Relaxed structures: MgCdCl4

In a sheet of MgCdCl4, a fraction x of the Cl atoms was replaced by I. Every composition used one cell of 12 atoms with 8 of these sites, and the atoms and the in-plane lattice relaxed.

A sheet of MgCdICl3, relaxed in PBEsol (VASP):
12
Lattice="7.5465 0 0 -3.7733 6.6921 0 0 0 15.9991" pbc="T T F"
I 3.773 4.424 6.132
Cl 0 4.603 6.617
Cl 1.849 1.019 6.658
Cl 5.697 1.019 6.658
Mg 0 0 8
Mg 3.773 0 8
Cd -1.887 3.346 8
Cd 1.887 3.346 8
Cl -1.924 5.673 9.341
Cl 1.924 5.673 9.341
Cl 3.773 2.09 9.382
I 0 2.269 9.867

A sheet of Mg2Cd2I5Cl3, relaxed in PBEsol (VASP):
12
Lattice="7.9313 0 0 -3.9656 6.997 0 0 0 16.1628" pbc="T T F"
I -0.003 4.684 6.338
I 3.968 4.684 6.338
I 1.983 1.112 6.371
Cl 5.948 1.052 6.869
Cd -1.983 3.52 8.116
Cd 1.983 3.458 8.086
Mg 0.078 6.965 8.144
Mg 3.888 6.965 8.144
Cl 1.983 5.89 9.423
Cl -1.983 5.994 9.352
I -0.007 2.328 9.899
I 3.973 2.328 9.899

A sheet of MgCdI3Cl, relaxed in PBEsol (VASP):
12
Lattice="8.0315 0 0 -4.0158 7.1136 0 0 0 16.2173" pbc="T T F"
I 2.008 1.192 6.35
I -0.016 4.768 6.359
I 4.032 4.768 6.359
Cl 6.024 0.999 6.902
Mg 0 0 8.109
Mg 4.016 0 8.109
Cd -2.008 3.557 8.109
Cd 2.008 3.557 8.109
Cl -2.008 6.114 9.315
I -0.016 2.346 9.858
I 4.032 2.346 9.858
I 2.008 5.922 9.868
